Orthorhombic FeGeO3 from first principles

FeGeO3 was modelled from MnGeO3 (Cmcm) by replacing Mn by Fe.

The geometry is from r2SCAN (VASP, 520 eV cutoff) under symmetry constraints. Values from PBEsol (VASP) and the machine-learned potential CHGNet 0.3.0 follow a separate relaxation.

Computing times, on virtual CPUs of a shared Intel Xeon server
Method | k-points | One run
r2SCAN (VASP) | 12×12×5 | not given
PBEsol (VASP) | 12×12×5 | not given
HSE06 (VASP) | 7×7×3 | not given
CHGNet 0.3.0 | n/a | under 1 s on 1 CPU
PBEsol+DMFT (w2dynamics) | 12×12×6 | 9.9 min on 8 CPUs
One run is the wall time to compute the 10-atom cell from scratch, at fixed geometry with those k-points, plus any analysis of its bands, orbitals and charges, which differs between methods. DMFT's k-points and times are for primitive cells, which can have fewer atoms, and one run covers its bands and all the iterations of its loop.

A machine-learned potential finds that this structure, once disturbed, distorts and gains at least 78 meV per atom. r2SCAN often misses the gap of magnetic compounds like this one. The density of states is a broadened average over interpolated bands, and can be 20% or more from the value at the Fermi level itself. Bulk FeGeO3 was computed with parallel spins. At its relaxed geometry under PBEsol, one antiparallel start ends within 15 meV per magnetic atom, so the true order is left open.

The crystal is orthorhombic (Cmcm). Its primitive cell in fractional coordinates:
a, b, c = 4.994, 4.994, 6.933 Å; α, β, γ = 90°, 90°, 147.13°
O 0.0733 0.9267 0.25
O 0.9267 0.0733 0.75
O 0.6309 0.3691 0.5515
O 0.3691 0.6309 0.4485
O 0.3691 0.6309 0.0515
O 0.6309 0.3691 0.9485
Fe 0.7378 0.2622 0.25
Fe 0.2622 0.7378 0.75
Ge 0 0 0
Ge 0 0 0.5

Property | r2SCAN | PBEsol | CHGNet 0.3.0
Formation energy (eV/atom) | −1.528 | −1.313 | n/a
Spin moment per atom (μB) | 0.80 | 0.80 | n/a
Volume per atom (Å³) | 9.38 | 9.43 | 9.86
Density of states at E_F (states/eV per atom) | 0.11 | 0.47 | n/a

It has no band gap in r2SCAN, and the states at the Fermi level are mainly Fe d. Dynamical mean-field theory (PBEsol+DMFT in w2dynamics; U = 7.2 eV and J = 0.82 eV on Fe d; a static U of 8 eV on O p) describes the paramagnet at 600 K. Such results depend on U and J, and a gap is typically 0.6 eV off. The paramagnet is an insulator, whose gap is set by a wide band with few states. It has a gap of about 2.1 eV and unscreened d moments of up to 3.9 μB.

A sample of this composition has been made, with a cell that fits C2/c (Dutta et al., 2018).

At 0 K, CHGNet 0.3.0 finds it unstable against strain.